Crystal record: BaPtPb (P-6m2)

BaPtPb was derived from BaPtSb (P-6m2) by replacing Sb by Pb.

How was it computed?
The geometry is from PBEsol (VASP, 450 eV cutoff) under symmetry constraints. Values from the machine-learned potential PET-MAD-S 1.6 follow a separate relaxation.

Computing times, on virtual CPUs of a shared server
Method | k-points | One run
PBEsol (VASP) | 9×9×8 | 65 s on 1 CPU
LAK (VASP) | 9×9×8 | 3.7 min on 1 CPU
PET-MAD-S 1.6 | n/a | under 1 s on 1 CPU
One run is the wall time to compute the 3-atom cell from scratch, at fixed geometry with those k-points, plus any analysis of its bands, orbitals and charges, which differs between methods.

A machine-learned potential finds that this structure, once disturbed, distorts and gains at least 21 meV per atom. The density of states is a broadened average over interpolated bands, and can be 20% or more from the value at the Fermi level itself. The Fermi velocity is from interpolated bands, which at times puts it 10 to 20% too low.

Where are the atoms?
{"space_group": "P-6m2 (No. 187)", "abc_angstrom": [4.775, 4.775, 4.478], "angles": [90, 90, 120], "sites": [["Pb", "1f", 0.6667, 0.3333, 0.5], ["Ba", "1a", 0, 0, 0], ["Pt", "1d", 0.3333, 0.6667, 0.5]]}

What is known of its stability?
At 0 K, PBEsol finds no imaginary vibration at the zone centre.

What does the calculation predict?
Property | Method and value
Formation energy (eV/atom) | PBEsol gives −0.533, PET-MAD-S 1.6 gives −0.728
Volume per atom (Å³) | PBEsol gives 29.48, PET-MAD-S 1.6 gives 31.02
Bulk modulus (GPa) | PET-MAD-S 1.6 gives 48
Density of states at E_F (states/eV per atom) | PBEsol gives 0.63
Highest phonon at Γ (cm⁻¹) | PBEsol gives 132, PET-MAD-S 1.6 gives 129
Mean Fermi velocity (10⁵ m/s) | PBEsol gives 5.5

It has no band gap in PBEsol, and the states at the Fermi level are mainly Pt d and Pb p.